Relaxed structures: InGaN2

Films of InGaN2 with (11-20) faces were cut to different thicknesses. Each has the bulk's composition, and bare surfaces. Indices refer to the conventional cell of the ordered crystal (R3m). The in-plane lattice was held at the bulk's, and all atoms relaxed.

The (11-20) surface of InGaN2 (R3m), 5.0 Å film, relaxed in PBEsol (Quantum ESPRESSO):
12
Lattice="5.8475 -0.0001 0 -1.9214 5.4787 0 0 0 16.3505" pbc="T T F"
N 0.849 3.384 6.346
In 1.087 5.417 6.549
N 4.886 0.795 6.569
Ga -0.796 2.638 6.757
Ga 5.793 0.046 8.175
N 1.771 0.672 8.175
In 1.934 2.777 8.175
N 3.949 3.539 8.175
Ga -0.796 2.638 9.594
N 4.886 0.795 9.781
In 1.087 5.417 9.802
N 0.849 3.384 10.005

The (11-20) surface of InGaN2 (R3m), 6.7 Å film, relaxed in PBEsol (Quantum ESPRESSO):
16
Lattice="5.8475 -0.0001 0 -1.9214 5.4787 0 0 0 18.0257" pbc="T T F"
N 0.845 3.363 6.309
In 1.102 5.386 6.585
N 4.88 0.806 6.654
Ga -0.788 2.651 6.836
Ga 5.826 0.032 8.146
In 1.955 2.759 8.069
N 1.805 0.652 8.169
N 3.964 3.527 8.171
N 4.924 0.788 9.854
Ga 4.866 2.771 9.879
N 0.844 3.392 9.857
In 2.915 0.02 9.957
Ga -1.749 5.39 11.19
In 2.063 2.646 11.441
N 3.919 3.545 11.372
N 1.806 0.623 11.717

The (11-20) surface of InGaN2 (R3m), 8.4 Å film, relaxed in PBEsol (Quantum ESPRESSO):
20
Lattice="5.8475 -0.0001 0 -1.9214 5.4787 0 0 0 19.701" pbc="T T F"
N 0.847 3.352 6.301
In 1.108 5.377 6.544
N 4.882 0.793 6.662
Ga -0.777 2.635 6.848
N 1.798 0.654 8.114
In 1.959 2.76 8.077
Ga 5.821 0.036 8.191
N 3.977 3.519 8.213
In 2.904 0.038 9.85
N 4.954 0.757 9.85
Ga -0.958 2.764 9.85
N 0.879 3.387 9.85
Ga 5.821 0.036 11.51
N 3.977 3.519 11.488
N 1.798 0.654 11.587
In 1.959 2.76 11.624
Ga -0.777 2.635 12.853
N 4.882 0.793 13.039
In 1.108 5.377 13.157
N 0.847 3.352 13.4

The (11-20) surface of InGaN2 (R3m), 10.1 Å film, relaxed in PBEsol (Quantum ESPRESSO):
24
Lattice="5.8475 -0.0001 0 -1.9214 5.4787 0 0 0 21.3762" pbc="T T F"
N 0.842 3.344 6.279
In 1.106 5.366 6.546
N 4.874 0.791 6.702
Ga -0.775 2.635 6.863
In 1.972 2.75 8.041
N 1.801 0.648 8.114
Ga 5.827 0.028 8.211
N 3.98 3.514 8.223
N 0.876 3.389 9.797
In 2.912 0.034 9.853
N 4.961 0.757 9.891
Ga -0.956 2.767 9.886
Ga 0.005 0.028 11.49
In 1.952 2.773 11.523
N 4.001 3.496 11.485
N 1.837 0.649 11.58
N 4.94 0.775 13.153
Ga 4.867 2.767 13.165
In 2.932 0.01 13.335
N 0.84 3.388 13.263
Ga -1.736 5.375 14.513
N 3.914 3.531 14.674
In 2.067 2.626 14.83
N 1.802 0.605 15.097
